Relaxed structures: Ga6TeSe2S3

A uniaxial stress strained a sheet of Ga6TeSe2S3 along a shortest lattice vector. Positive strain is tensile. The atoms and the rest of the lattice relaxed, so that the only stress is the imposed one.

A sheet of Ga6TeSe2S3, -1.6% uniaxial strain along a shortest lattice vector, relaxed in r2SCAN (VASP):
12
Lattice="6.3802 0 0 -3.1901 5.6396 0 0 0 17.6839" pbc="T T F"
Te 2.151 0 6.356
Se -1.038 1.881 6.621
Se 2.152 3.759 6.621
Ga 6.351 0 7.791
Ga 3.22 1.913 7.79
Ga 0.03 3.726 7.79
Ga 6.367 0 10.225
Ga 3.177 1.878 10.223
Ga -0.013 3.761 10.223
S 4.23 0 11.234
S 1.042 1.879 11.231
S 4.233 3.761 11.231

A sheet of Ga6TeSe2S3, -1.6% uniaxial strain along a shortest lattice vector, relaxed in PBEsol (GPAW):
12
Lattice="6.3592 0 0 -3.1796 5.6221 0 0 0 17.6839" pbc="T T F"
Te 2.147 0 6.343
Se -1.034 1.874 6.586
Se 2.146 3.748 6.586
Ga 6.333 0 7.787
Ga 3.209 1.908 7.787
Ga 0.029 3.714 7.787
Ga 6.347 0 10.223
Ga 3.166 1.873 10.223
Ga -0.014 3.749 10.223
S 4.215 0 11.263
S 1.037 1.873 11.263
S 4.216 3.749 11.263

A sheet of Ga6TeSe2S3, -0.8% uniaxial strain along a shortest lattice vector, relaxed in r2SCAN (VASP):
12
Lattice="6.4321 0 0 -3.216 5.6268 0 0 0 17.6839" pbc="T T F"
Te 2.158 0 6.362
Se -1.057 1.876 6.625
Se 2.159 3.751 6.625
Ga 6.4 0 7.792
Ga 3.244 1.91 7.79
Ga 0.028 3.717 7.79
Ga 6.423 0 10.225
Ga 3.207 1.874 10.222
Ga -0.009 3.753 10.222
S 4.273 0 11.229
S 1.06 1.875 11.226
S 4.276 3.752 11.226

A sheet of Ga6TeSe2S3, -0.8% uniaxial strain along a shortest lattice vector, relaxed in PBEsol (GPAW):
12
Lattice="6.4109 0 0 -3.2054 5.6086 0 0 0 17.6839" pbc="T T F"
Te 2.15 0 6.35
Se -1.056 1.87 6.59
Se 2.15 3.739 6.59
Ga 6.377 0 7.787
Ga 3.23 1.904 7.787
Ga 0.025 3.704 7.787
Ga 6.405 0 10.223
Ga 3.199 1.869 10.223
Ga -0.007 3.74 10.223
S 4.261 0 11.257
S 1.057 1.868 11.257
S 4.263 3.74 11.257

A sheet of Ga6TeSe2S3, +0.8% uniaxial strain along a shortest lattice vector, relaxed in r2SCAN (VASP):
12
Lattice="6.5358 0 0 -3.2679 5.6043 0 0 0 17.6839" pbc="T T F"
Te 2.164 0 6.377
Se 5.434 1.868 6.633
Se 2.166 3.736 6.633
Ga 6.484 0 7.791
Ga 3.283 1.904 7.79
Ga 0.015 3.7 7.79
Ga 0.008 0 10.224
Ga 3.277 1.868 10.223
Ga 0.009 3.736 10.223
S 4.366 0 11.217
S 1.102 1.866 11.216
S -2.166 3.738 11.216

A sheet of Ga6TeSe2S3, +0.8% uniaxial strain along a shortest lattice vector, relaxed in PBEsol (GPAW):
12
Lattice="6.5143 0 0 -3.2571 5.5858 0 0 0 17.6839" pbc="T T F"
Te 2.158 0 6.365
Se 5.416 1.862 6.6
Se 2.159 3.724 6.6
Ga 6.466 0 7.788
Ga 3.273 1.898 7.787
Ga 0.016 3.687 7.787
Ga 0.007 0 10.223
Ga 3.264 1.862 10.224
Ga 0.007 3.724 10.224
S 4.352 0 11.246
S 1.098 1.86 11.246
S -2.159 3.726 11.246

A sheet of Ga6TeSe2S3, +1.6% uniaxial strain along a shortest lattice vector, relaxed in r2SCAN (VASP):
12
Lattice="6.5877 0 0 -3.2939 5.5941 0 0 0 17.6839" pbc="T T F"
Te 2.169 0 6.385
Se 5.464 1.863 6.638
Se 2.17 3.731 6.638
Ga 6.529 0 7.792
Ga 3.304 1.904 7.79
Ga 0.01 3.691 7.79
Ga 0.016 0 10.224
Ga 3.311 1.866 10.223
Ga 0.017 3.728 10.223
S 4.411 0 11.21
S 1.122 1.863 11.211
S -2.172 3.731 11.211

A sheet of Ga6TeSe2S3, +1.6% uniaxial strain along a shortest lattice vector, relaxed in PBEsol (GPAW):
12
Lattice="6.566 0 0 -3.283 5.5757 0 0 0 17.6839" pbc="T T F"
Te 2.163 0 6.373
Se 5.447 1.858 6.605
Se 2.164 3.718 6.605
Ga 6.51 0 7.788
Ga 3.295 1.896 7.788
Ga 0.012 3.68 7.788
Ga 0.013 0 10.223
Ga 3.296 1.859 10.224
Ga 0.013 3.717 10.224
S 4.397 0 11.239
S 1.118 1.857 11.239
S -2.165 3.719 11.239

A sheet of Ga6TeSe2S3, +1.6% uniaxial strain along a shortest lattice vector, other dimensions held, relaxed in r2SCAN (VASP):
12
Lattice="6.5877 0 0 -3.2939 5.6153 0 0 0 17.6839" pbc="T T F"
Te 2.173 0 6.388
Se 5.467 1.87 6.642
Se 2.173 3.745 6.642
Ga 6.531 0 7.792
Ga 3.303 1.911 7.791
Ga 0.01 3.704 7.791
Ga 0.017 0 10.224
Ga 3.309 1.872 10.223
Ga 0.015 3.744 10.223
S 4.409 0 11.206
S 1.119 1.87 11.207
S -2.175 3.745 11.207

A sheet of Ga6TeSe2S3, +1.6% uniaxial strain along a shortest lattice vector, other dimensions held, relaxed in PBEsol (GPAW):
12
Lattice="6.566 0 0 -3.283 5.5968 0 0 0 17.6839" pbc="T T F"
Te 2.168 0 6.378
Se 5.452 1.865 6.608
Se 2.169 3.731 6.608
Ga 6.511 0 7.788
Ga 3.297 1.904 7.788
Ga 0.014 3.693 7.788
Ga 0.011 0 10.223
Ga 3.294 1.866 10.224
Ga 0.011 3.731 10.224
S 4.393 0 11.236
S 1.114 1.863 11.236
S -2.169 3.733 11.236
